Computed properties of La4WAs2Te (P2/m)

This crystal was modelled from La4SbAs2Te (P2/m) by replacing Sb by W.

Method
We optimised the atoms and lattice with plane-wave r2SCAN in our DFT code, keeping the symmetry. For comparison we relaxed it with the hybrid HSE06 (our DFT code) and PBEsol (our DFT code).

Computing times, on virtual CPUs of a shared AMD EPYC server
Method | k-points | One run
r2SCAN (our DFT code) | 5×8×5 | 1.9 min on 1 CPU
PBEsol (our DFT code) | 5×8×5 | 63 s on 1 CPU
r2SCAN+SOC (our DFT code) | 5×8×5 | 4.2 min on 2 CPUs
HSE06 (our DFT code) | 4×7×4 | 2.1 min on 4 CPUs
HSE12 (our DFT code) | 4×7×4 | 1.7 min on 4 CPUs
One run is the wall time to compute the 8-atom cell from scratch, at fixed geometry with those k-points, plus any analysis of its bands, orbitals and charges, which differs between methods.

A machine-learned potential finds that this structure, once disturbed, distorts and gains at least 114 meV per atom. HSE06 tends to make a metal's bands too wide and its moments too large, so a GGA is often nearer to measurement. The density of states is a broadened average over interpolated bands, and can be 20% or more from the value at the Fermi level itself. A review of the runs doubts the density of states, shear modulus, bulk modulus and formation energy from HSE06 (our DFT code) and HSE12 (our DFT code), as the run may have ended in a false, metastable or unconverged electronic or spin state.

Structure
The crystal is monoclinic (P2/m). Its primitive cell in extended XYZ format, in Å:
8
Lattice="7.8073 0 0.1398 0 4.3012 0 -2.4615 0 7.2286" pbc="T T T"
As -1.231 2.151 3.614
As 2.673 0 3.684
W 0 0 0
Te 3.904 2.151 0.07
La -0.203 0 5.502
La 5.549 0 1.866
La 1.292 2.151 1.938
La 4.054 2.151 5.43

Properties
Property | Method and value
Formation energy (eV/atom) | r2SCAN gives −0.849, HSE06 gives −0.752, PBEsol gives −0.659
Volume per atom (Å³) | r2SCAN gives 30.53, HSE06 gives 30.42, PBEsol gives 29.15
Bulk modulus (GPa) | r2SCAN gives 62, PBEsol gives 66
Density of states at E_F (states/eV per atom) | r2SCAN gives 0.97, HSE06 gives 0.64, PBEsol gives 0.96
Shear modulus (GPa) | r2SCAN gives 30, PBEsol gives 30

It has no band gap in r2SCAN. It has none in HSE06 or HSE12 either. The hybrid HSE12 in our DFT code disagrees on the density of states at E_F, giving 0.21 states/eV per atom. PBEsol in the program GPAW has no result, as it didn't converge within the allowed steps.

Stability
At 0 K, PBEsol finds it unstable, with imaginary vibration at the zone centre (down to 26i cm⁻¹).